Relaxed structures: CsRbTeSe

In CsRbTeSe, one Te atom in 9 was replaced by As or Sb. All runs used one cell of 36 atoms, in which the atoms and the lattice relaxed.

CsRbTeSe (P3m1), relaxed in r2SCAN (our DFT code):
{"group": "P3m1", "cell": {"a": 5.76, "c": 6.484}, "sites": [["Cs", "1a", 0, 0, 0.0039], ["Rb", "1b", "1/3", "2/3", 0.4554], ["Se", "1c", "2/3", "1/3", 0.2781], ["Te", "1c", "2/3", "1/3", 0.6806]]}

CsRbTeSe (P3m1), relaxed in PBEsol (our DFT code):
{"group": "P3m1", "cell": {"a": 5.702, "c": 6.17}, "sites": [["Cs", "1a", 0, 0, 0.0054], ["Rb", "1b", "1/3", "2/3", 0.4555], ["Se", "1c", "2/3", "1/3", 0.2668], ["Te", "1c", "2/3", "1/3", 0.6903]]}

CsRbTeSe (P3m1), relaxed in r2SCAN+rVV10 (our DFT code):
{"group": "P3m1", "cell": {"a": 5.71, "c": 6.335}, "sites": [["Cs", "1a", 0, 0, 0.0072], ["Rb", "1b", "1/3", "2/3", 0.4526], ["Se", "1c", "2/3", "1/3", 0.2733], ["Te", "1c", "2/3", "1/3", 0.6849]]}

As substituting for Te in CsRbTeSe (P3m1), 1 in 9, spin-polarized, relaxed in r2SCAN (our DFT code):
{"group": "R3m", "cell": {"a": 17.247, "c": 19.416}, "sites": [["As", "3a", 0, 0, 0.6646], ["Cs", "9b", 0.2168, 0.1084, 0.7761], ["Cs", "9b", 0.2215, 0.1108, 0.4462], ["Cs", "9b", 0.2219, 0.4438, 0.7796], ["Rb", "9b", 0.1109, 0.5554, 0.929], ["Rb", "9b", 0.111, 0.2219, 0.9305], ["Rb", "9b", 0.111, 0.222, 0.5974], ["Se", "3a", 0, 0, 0.2037], ["Se", "3a", 0, 0, 0.5414], ["Se", "3a", 0, 0, 0.8719], ["Se", "18c", 0.0014, 0.3338, 0.5371], ["Te", "3a", 0, 0, 0.0062], ["Te", "3a", 0, 0, 0.3381], ["Te", "18c", 0.0001, 0.3331, 0.3382]]}

As substituting for Te in CsRbTeSe (P3m1), 1 in 9, spin-polarized, relaxed in PBEsol (our DFT code):
{"group": "R3m", "cell": {"a": 17.084, "c": 18.415}, "sites": [["As", "3a", 0, 0, 0.6684], ["Cs", "9b", 0.2185, 0.1092, 0.7767], ["Cs", "9b", 0.2219, 0.4438, 0.1135], ["Cs", "9b", 0.2221, 0.4441, 0.7802], ["Rb", "9b", 0.109, 0.5545, 0.2641], ["Rb", "9b", 0.1107, 0.5554, 0.9292], ["Rb", "9b", 0.1111, 0.2222, 0.9299], ["Se", "3a", 0, 0, 0.2009], ["Se", "3a", 0, 0, 0.5392], ["Se", "3a", 0, 0, 0.8666], ["Se", "18c", 0.0016, 0.334, 0.5326], ["Te", "3a", 0, 0, 0.0084], ["Te", "3a", 0, 0, 0.3428], ["Te", "18c", 0.0005, 0.3337, 0.0086]]}

As substituting for Te in CsRbTeSe (P3m1), 1 in 9, spin-polarized, relaxed in r2SCAN+rVV10 (our DFT code):
{"group": "R3m", "cell": {"a": 17.101, "c": 18.957}, "sites": [["As", "3a", 0, 0, 0.9998], ["Cs", "9b", 0.2169, 0.1085, 0.1101], ["Cs", "9b", 0.2212, 0.1106, 0.781], ["Cs", "9b", 0.2219, 0.4437, 0.1141], ["Rb", "9b", 0.1108, 0.5554, 0.261], ["Rb", "9b", 0.1109, 0.2218, 0.2627], ["Rb", "9b", 0.1111, 0.5556, 0.5971], ["Se", "3a", 0, 0, 0.2035], ["Se", "3a", 0, 0, 0.5354], ["Se", "3a", 0, 0, 0.8737], ["Se", "18c", 0.0019, 0.334, 0.8687], ["Te", "3a", 0, 0, 0.3409], ["Te", "3a", 0, 0, 0.6729], ["Te", "18c", 0.0008, 0.3339, 0.3396]]}

As substituting for Te in CsRbTeSe (P3m1), 1 in 9, spin-polarized, relaxed in HSE06 (VASP):
{"group": "R3m", "cell": {"a": 17.252, "c": 19.594}, "sites": [["As", "3a", 0, 0, 0.9967], ["Cs", "9b", 0.2171, 0.1086, 0.109], ["Cs", "9b", 0.2215, 0.1108, 0.7779], ["Cs", "9b", 0.2219, 0.4438, 0.1116], ["Rb", "9b", 0.1109, 0.2217, 0.931], ["Rb", "9b", 0.1109, 0.5555, 0.2635], ["Rb", "9b", 0.1111, 0.2222, 0.2651], ["Se", "3a", 0, 0, 0.2066], ["Se", "3a", 0, 0, 0.5379], ["Se", "3a", 0, 0, 0.8749], ["Se", "18c", 0.001, 0.3337, 0.8717], ["Te", "3a", 0, 0, 0.3389], ["Te", "3a", 0, 0, 0.6703], ["Te", "18c", 0.0006, 0.3336, 0.6707]]}

Sb substituting for Te in CsRbTeSe (P3m1), 1 in 9, spin-polarized, relaxed in r2SCAN (our DFT code):
{"group": "R3m", "cell": {"a": 17.302, "c": 19.455}, "sites": [["Cs", "9b", 0.2215, 0.443, 0.7797], ["Cs", "9b", 0.2216, 0.1108, 0.4456], ["Cs", "9b", 0.2218, 0.1109, 0.7794], ["Rb", "9b", 0.1078, 0.5539, 0.5956], ["Rb", "9b", 0.1109, 0.2218, 0.5964], ["Rb", "9b", 0.1111, 0.2222, 0.2624], ["Sb", "3a", 0, 0, 0.0045], ["Se", "3a", 0, 0, 0.203], ["Se", "3a", 0, 0, 0.5373], ["Se", "3a", 0, 0, 0.8715], ["Se", "18c", 0.0008, 0.334, 0.2039], ["Te", "3a", 0, 0, 0.3372], ["Te", "3a", 0, 0, 0.6716], ["Te", "18c", 0.0006, 0.3335, 0.338]]}

Sb substituting for Te in CsRbTeSe (P3m1), 1 in 9, spin-polarized, relaxed in PBEsol (our DFT code):
{"group": "R3m", "cell": {"a": 17.142, "c": 18.414}, "sites": [["Cs", "9b", 0.2204, 0.4407, 0.447], ["Cs", "9b", 0.2206, 0.1103, 0.1124], ["Cs", "9b", 0.2222, 0.4443, 0.1139], ["Rb", "9b", 0.1071, 0.5535, 0.2633], ["Rb", "9b", 0.1103, 0.5551, 0.594], ["Rb", "9b", 0.1109, 0.2218, 0.2635], ["Sb", "3a", 0, 0, 0.6775], ["Se", "3a", 0, 0, 0.2008], ["Se", "3a", 0, 0, 0.5367], ["Se", "3a", 0, 0, 0.8616], ["Se", "18c", 0.0002, 0.3326, 0.1994], ["Te", "3a", 0, 0, 0.0038], ["Te", "3a", 0, 0, 0.3431], ["Te", "18c", 0.0001, 0.3344, 0.6752]]}

Sb substituting for Te in CsRbTeSe (P3m1), 1 in 9, spin-polarized, relaxed in r2SCAN+rVV10 (our DFT code):
{"group": "R3m", "cell": {"a": 17.154, "c": 18.991}, "sites": [["Cs", "9b", 0.2214, 0.4427, 0.7809], ["Cs", "9b", 0.2214, 0.1107, 0.4466], ["Cs", "9b", 0.2218, 0.1109, 0.7808], ["Rb", "9b", 0.1079, 0.554, 0.5947], ["Rb", "9b", 0.1109, 0.2218, 0.5956], ["Rb", "9b", 0.1111, 0.5555, 0.9278], ["Sb", "3a", 0, 0, 0.0063], ["Se", "3a", 0, 0, 0.2008], ["Se", "3a", 0, 0, 0.5357], ["Se", "3a", 0, 0, 0.87], ["Se", "18c", 0.0009, 0.3341, 0.2022], ["Te", "3a", 0, 0, 0.3382], ["Te", "3a", 0, 0, 0.6733], ["Te", "18c", 0.0007, 0.3335, 0.3395]]}

Sb substituting for Te in CsRbTeSe (P3m1), 1 in 9, spin-polarized, relaxed in HSE06 (VASP):
{"group": "R3m", "cell": {"a": 17.305, "c": 19.634}, "sites": [["Cs", "9b", 0.2215, 0.4429, 0.4452], ["Cs", "9b", 0.2216, 0.1108, 0.4445], ["Cs", "9b", 0.2217, 0.1109, 0.1109], ["Rb", "9b", 0.1079, 0.554, 0.2631], ["Rb", "9b", 0.111, 0.2219, 0.264], ["Rb", "9b", 0.1111, 0.2222, 0.9303], ["Sb", "3a", 0, 0, 0.6705], ["Se", "3a", 0, 0, 0.2049], ["Se", "3a", 0, 0, 0.5392], ["Se", "3a", 0, 0, 0.871], ["Se", "18c", 0.0006, 0.3339, 0.8718], ["Te", "3a", 0, 0, 0.0032], ["Te", "3a", 0, 0, 0.3371], ["Te", "18c", 0.0004, 0.3335, 0.0039]]}
